Cubic RaSrBiSbO6 from first principles

RaSrBiSbO6 was derived from BaSrBiSbO6 (F-43m) by replacing Ba by Ra.

VASP relaxed the cell in HSE06, with PBE PAW potentials (O, Sr_sv, Sb_GW, Bi_d, Ra_sv), a 520 eV cutoff, Gaussian smearing of 0.02 eV, 25% exact exchange screened at 0.2 1/Å, and energies, forces and stresses corrected to twice the k-points along each axis by r2SCAN's change. A copy was also relaxed with r2SCAN (VASP) and the machine-learned potential PET-MAD-S 1.6.

Computing times, on virtual CPUs of a shared Intel Xeon server
Method | k-points | One run
HSE06 (VASP) | 4×4×4 | 6.9 min on 16 CPUs
r2SCAN (VASP) | 5×5×5 | 2.9 min on 1 CPU
MS-PBEl (VASP) | 5×5×5 | 2.6 min on 1 CPU
r2SCAN50 (VASP) | 3×3×3 | 3.2 min on 16 CPUs
PET-MAD-S 1.6 | n/a | under 1 s on 1 CPU
One run is the wall time to compute the 10-atom cell from scratch, at fixed geometry with those k-points, plus any analysis of its bands, orbitals and charges, which differs between methods. Semilocal runs correct the energies, forces and stresses of HSE06 (VASP) and r2SCAN50 (VASP) for a coarse k-mesh, and a single run's time leaves them out.

Spin-orbit coupling is left out of the properties listed below, though the crystal holds Bi, Ra and Sb.

Property | Method and value
Band gap (eV) | HSE06 gives 2.71, r2SCAN gives 2.16
Formation energy (eV/atom) | HSE06 gives −2.005, r2SCAN gives −2.207
Volume per atom (Å³) | HSE06 gives 15.66, r2SCAN gives 15.75, PET-MAD-S 1.6 gives 15.86
Harmonic-mean electron mass (m_e) | r2SCAN gives 0.326
Harmonic-mean hole mass (m_e) | r2SCAN gives 0.64
Highest TO phonon at Γ (cm⁻¹) | PET-MAD-S 1.6 gives 674

In HSE06 the gap is indirect; the valence edge is mainly O p and Bi s; the conduction edge is mainly Bi p and Sb s.

At 0 K, PBEsol in the program VASP finds it unstable, with imaginary vibration at the zone centre (down to 154i cm⁻¹).

The crystal is cubic (F-43m). Its primitive cell in POSCAR format:
RaSrBiSbO6
1.0
0 4.2777 4.2777
4.2777 0 4.2777
4.2777 4.2777 0
O Sr Sb Ra Bi
6 1 1 1 1
Direct
0.4824 0.0176 0.0176
0.4824 0.4824 0.0176
0.0176 0.4824 0.4824
0.0176 0.0176 0.4824
0.0176 0.4824 0.0176
0.4824 0.0176 0.4824
0.5 0.5 0.5
0.25 0.25 0.25
0 0 0
0.75 0.75 0.75